Relaxed structures: WMoC

Films of WMoC with (100) faces were cut to different thicknesses. Each has the bulk's composition, and bare surfaces. Indices refer to the conventional cell of the ordered crystal (Pca21). The in-plane lattice was held at the bulk's, and all atoms relaxed.

WMoC (Pca21), relaxed in PBEsol (Quantum ESPRESSO):
{"group": "Pca2_1", "cell": {"a": 6.025, "b": 4.715, "c": 5.18}, "sites": [["C", "4a", 0.1276, 0.7507, 0.7499], ["Mo", "4a", 0.1267, 0.0051, 0.0805], ["W", "4a", 0.1279, 0.4948, 0.4196]]}

The (100) surface of WMoC (Pca21), 6.0 Å film, relaxed in r2SCAN (VASP):
12
Lattice="4.7256 0 0 0 5.2144 0 0 0 17.5001" pbc="T T F"
C 3.502 1.322 6.42
Mo 0.057 4.939 6.696
W 2.256 2.894 6.77
W 2.246 0.406 7.878
Mo 0.101 2.17 7.89
C 3.567 3.912 7.972
C 1.159 1.305 9.528
W 2.48 3.013 9.623
Mo 4.625 4.777 9.61
W 2.47 0.287 10.73
Mo 4.669 2.332 10.804
C 1.223 3.929 11.08

The (100) surface of WMoC (Pca21), 6.0 Å film, relaxed in PBEsol (Quantum ESPRESSO):
12
Lattice="4.7149 0 0 0 5.1799 0 0 0 17.5001" pbc="T T F"
C 3.498 1.312 6.434
Mo 0.048 4.893 6.708
W 2.256 2.887 6.77
W 2.247 0.403 7.887
Mo 0.094 2.159 7.896
C 3.556 3.884 7.994
C 1.159 1.294 9.506
W 2.468 2.993 9.614
Mo 4.621 4.749 9.605
W 2.459 0.297 10.73
Mo 4.667 2.303 10.792
C 1.216 3.902 11.066

The (100) surface of WMoC (Pca21), 9.0 Å film, relaxed in r2SCAN (VASP):
18
Lattice="4.7256 0 0 0 5.2144 0 0 0 20.5137" pbc="T T F"
C 3.518 1.315 6.411
W 2.266 2.878 6.75
Mo 0.082 4.954 6.693
W 2.269 0.393 7.899
Mo 0.096 2.2 7.916
C 3.569 3.919 7.918
C 1.188 1.3 9.49
W 2.431 3.069 9.544
Mo 4.669 4.74 9.538
W 2.431 0.462 10.97
Mo 4.669 2.133 10.976
C 1.188 3.908 11.023
C 3.569 1.311 12.596
W 2.269 3 12.615
Mo 0.096 4.807 12.598
W 2.266 0.271 13.764
Mo 0.082 2.347 13.821
C 3.518 3.922 14.102

The (100) surface of WMoC (Pca21), 9.0 Å film, relaxed in PBEsol (Quantum ESPRESSO):
18
Lattice="4.7149 0 0 0 5.1799 0 0 0 20.5137" pbc="T T F"
C 3.514 1.306 6.432
Mo 0.074 4.912 6.712
W 2.266 2.868 6.762
W 2.273 0.393 7.918
Mo 0.088 2.185 7.932
C 3.56 3.89 7.948
C 1.182 1.292 9.494
W 2.421 3.04 9.543
Mo 4.667 4.718 9.536
W 2.421 0.45 10.97
Mo 4.667 2.128 10.977
C 1.182 3.882 11.02
C 3.56 1.3 12.566
W 2.273 2.982 12.596
Mo 0.088 4.775 12.582
W 2.266 0.278 13.752
Mo 0.074 2.322 13.802
C 3.514 3.896 14.082

The (100) surface of WMoC (Pca21), 12.1 Å film, relaxed in r2SCAN (VASP):
24
Lattice="4.7256 0 0 0 5.2144 0 0 0 23.5274" pbc="T T F"
C 3.51 1.316 6.393
W 2.265 2.877 6.73
Mo 0.072 4.96 6.675
W 2.271 0.395 7.892
Mo 0.087 2.196 7.903
C 3.568 3.918 7.9
C 1.181 1.301 9.479
W 2.421 3.055 9.514
Mo 4.668 4.76 9.52
W 2.383 0.427 10.991
Mo 4.711 2.17 11.01
C 1.181 3.91 10.98
C 3.545 1.303 12.548
W 2.342 3.034 12.537
Mo 0.015 4.778 12.517
W 2.305 0.448 14.013
Mo 0.058 2.153 14.007
C 3.545 3.908 14.048
C 1.157 1.311 15.627
W 2.455 3.003 15.635
Mo 4.639 4.803 15.624
W 2.461 0.27 16.797
Mo 4.654 2.353 16.853
C 1.215 3.924 17.134

The (100) surface of WMoC (Pca21), 12.1 Å film, relaxed in PBEsol (Quantum ESPRESSO):
24
Lattice="4.7149 0 0 0 5.1799 0 0 0 23.5274" pbc="T T F"
C 3.507 1.308 6.425
Mo 0.063 4.918 6.707
W 2.264 2.867 6.753
W 2.275 0.397 7.924
Mo 0.079 2.181 7.93
C 3.557 3.89 7.943
C 1.176 1.292 9.493
W 2.412 3.026 9.53
Mo 4.663 4.736 9.531
W 2.376 0.425 11.001
Mo 4.701 2.155 11.015
C 1.175 3.883 10.986
C 3.54 1.293 12.541
W 2.338 3.015 12.526
Mo 0.014 4.745 12.512
W 2.303 0.436 13.997
Mo 0.052 2.146 13.997
C 3.539 3.882 14.034
C 1.158 1.3 15.585
W 2.44 2.987 15.604
Mo 4.636 4.771 15.597
W 2.45 0.277 16.774
Mo 4.651 2.328 16.821
C 1.208 3.898 17.102
